Relaxed structures: Fe6PtPdNi2

In Fe6PtPdNi2, every Ni atom was replaced by Mn, Ag or Ir. Each began in the structure of Fe6PtPdNi2, and the atoms and the lattice relaxed within its symmetry.

Fe6PtPdNi2 (P4mm), spin-polarized, relaxed in HSE06:
{"group": "P4mm", "cell": {"a": 2.745, "c": 17.163}, "sites": [["Fe", "1a", 0, 0, 0.0889], ["Fe", "1a", 0, 0, 0.3039], ["Fe", "1a", 0, 0, 0.4947], ["Fe", "1a", 0, 0, 0.7112], ["Fe", "1a", 0, 0, 0.8984], ["Fe", "1b", 0.5, 0.5, 0.993], ["Ni", "1b", 0.5, 0.5, 0.4056], ["Ni", "1b", 0.5, 0.5, 0.8116], ["Pd", "1b", 0.5, 0.5, 0.1931], ["Pt", "1b", 0.5, 0.5, 0.5997]]}

Fe6PtPdMn2 (P4mm), spin-polarized, relaxed in r2SCAN (doubtful):
{"group": "P4mm", "cell": {"a": 2.774, "c": 17.152}, "sites": [["Fe", "1a", 0, 0, 0.0859], ["Fe", "1a", 0, 0, 0.2947], ["Fe", "1a", 0, 0, 0.5005], ["Fe", "1a", 0, 0, 0.709], ["Fe", "1a", 0, 0, 0.9098], ["Fe", "1b", 0.5, 0.5, 0.9976], ["Mn", "1b", 0.5, 0.5, 0.3981], ["Mn", "1b", 0.5, 0.5, 0.8107], ["Pd", "1b", 0.5, 0.5, 0.1888], ["Pt", "1b", 0.5, 0.5, 0.6049]]}

Fe6PtPdMn2 (P4mm), spin-polarized, relaxed in HSE06 (doubtful):
{"group": "P4mm", "cell": {"a": 2.732, "c": 18.719}, "sites": [["Fe", "1a", 0, 0, 0.0951], ["Fe", "1a", 0, 0, 0.2932], ["Fe", "1a", 0, 0, 0.5019], ["Fe", "1a", 0, 0, 0.7004], ["Fe", "1a", 0, 0, 0.9099], ["Fe", "1b", 0.5, 0.5, 0.0038], ["Mn", "1b", 0.5, 0.5, 0.3987], ["Mn", "1b", 0.5, 0.5, 0.8037], ["Pd", "1b", 0.5, 0.5, 0.1918], ["Pt", "1b", 0.5, 0.5, 0.6014]]}

Fe6PtPdAg2 (P4mm), spin-polarized, relaxed in r2SCAN:
{"group": "P4mm", "cell": {"a": 2.748, "c": 18.426}, "sites": [["Ag", "1b", 0.5, 0.5, 0.3944], ["Ag", "1b", 0.5, 0.5, 0.8122], ["Fe", "1a", 0, 0, 0.0885], ["Fe", "1a", 0, 0, 0.2854], ["Fe", "1a", 0, 0, 0.5038], ["Fe", "1a", 0, 0, 0.7023], ["Fe", "1a", 0, 0, 0.9205], ["Fe", "1b", 0.5, 0.5, 0.0045], ["Pd", "1b", 0.5, 0.5, 0.1851], ["Pt", "1b", 0.5, 0.5, 0.6033]]}

Fe6PtPdAg2 (P4mm), spin-polarized, relaxed in HSE06:
{"group": "P4mm", "cell": {"a": 2.776, "c": 18.845}, "sites": [["Ag", "1b", 0.5, 0.5, 0.3947], ["Ag", "1b", 0.5, 0.5, 0.8113], ["Fe", "1a", 0, 0, 0.0915], ["Fe", "1a", 0, 0, 0.2845], ["Fe", "1a", 0, 0, 0.5053], ["Fe", "1a", 0, 0, 0.7005], ["Fe", "1a", 0, 0, 0.9188], ["Fe", "1b", 0.5, 0.5, 0.0056], ["Pd", "1b", 0.5, 0.5, 0.1846], ["Pt", "1b", 0.5, 0.5, 0.6031]]}

Fe6PtPdIr2 (P4mm), spin-polarized, not the ground state, relaxed in r2SCAN (doubtful):
{"group": "P4mm", "cell": {"a": 2.848, "c": 16.542}, "sites": [["Fe", "1a", 0, 0, 0.0852], ["Fe", "1a", 0, 0, 0.2958], ["Fe", "1a", 0, 0, 0.4973], ["Fe", "1a", 0, 0, 0.7124], ["Fe", "1a", 0, 0, 0.9101], ["Fe", "1b", 0.5, 0.5, 0.9979], ["Ir", "1b", 0.5, 0.5, 0.3962], ["Ir", "1b", 0.5, 0.5, 0.8128], ["Pd", "1b", 0.5, 0.5, 0.1873], ["Pt", "1b", 0.5, 0.5, 0.605]]}

Fe6PtPdIr2 (P4mm), spin-polarized, not the ground state, relaxed in HSE06 (doubtful):
{"group": "P4mm", "cell": {"a": 2.864, "c": 16.671}, "sites": [["Fe", "1a", 0, 0, 0.0864], ["Fe", "1a", 0, 0, 0.2971], ["Fe", "1a", 0, 0, 0.4972], ["Fe", "1a", 0, 0, 0.7119], ["Fe", "1a", 0, 0, 0.9077], ["Fe", "1b", 0.5, 0.5, 0.9978], ["Ir", "1b", 0.5, 0.5, 0.3974], ["Ir", "1b", 0.5, 0.5, 0.8113], ["Pd", "1b", 0.5, 0.5, 0.1886], ["Pt", "1b", 0.5, 0.5, 0.6047]]}

Fe6PtPdAg2 (P4mm), held on the lattice of Fe6PtPdNi2, spin-polarized, relaxed in PBEsol:
{"group": "P4mm", "cell": {"a": 2.65, "c": 17.079}, "sites": [["Ag", "1b", 0.5, 0.5, 0.3936], ["Ag", "1b", 0.5, 0.5, 0.8146], ["Fe", "1a", 0, 0, 0.0838], ["Fe", "1a", 0, 0, 0.2866], ["Fe", "1a", 0, 0, 0.5013], ["Fe", "1a", 0, 0, 0.7072], ["Fe", "1a", 0, 0, 0.9217], ["Fe", "1b", 0.5, 0.5, 0.0019], ["Pd", "1b", 0.5, 0.5, 0.1849], ["Pt", "1b", 0.5, 0.5, 0.6043]]}

Fe6PtPdAg2 (P4mm), held on the lattice of Fe6PtPdNi2, spin-polarized, relaxed in r2SCAN:
{"group": "P4mm", "cell": {"a": 2.684, "c": 17.326}, "sites": [["Ag", "1b", 0.5, 0.5, 0.3942], ["Ag", "1b", 0.5, 0.5, 0.8134], ["Fe", "1a", 0, 0, 0.0869], ["Fe", "1a", 0, 0, 0.2868], ["Fe", "1a", 0, 0, 0.502], ["Fe", "1a", 0, 0, 0.7056], ["Fe", "1a", 0, 0, 0.9189], ["Fe", "1b", 0.5, 0.5, 0.0027], ["Pd", "1b", 0.5, 0.5, 0.1854], ["Pt", "1b", 0.5, 0.5, 0.604]]}

Fe6PtPdAg2 (P4mm), held on the lattice of Fe6PtPdNi2, spin-polarized, relaxed in HSE06:
{"group": "P4mm", "cell": {"a": 2.745, "c": 17.161}, "sites": [["Ag", "1b", 0.5, 0.5, 0.3945], ["Ag", "1b", 0.5, 0.5, 0.8146], ["Fe", "1a", 0, 0, 0.0873], ["Fe", "1a", 0, 0, 0.2858], ["Fe", "1a", 0, 0, 0.5026], ["Fe", "1a", 0, 0, 0.706], ["Fe", "1a", 0, 0, 0.9191], ["Fe", "1b", 0.5, 0.5, 0.0025], ["Pd", "1b", 0.5, 0.5, 0.1833], ["Pt", "1b", 0.5, 0.5, 0.6042]]}
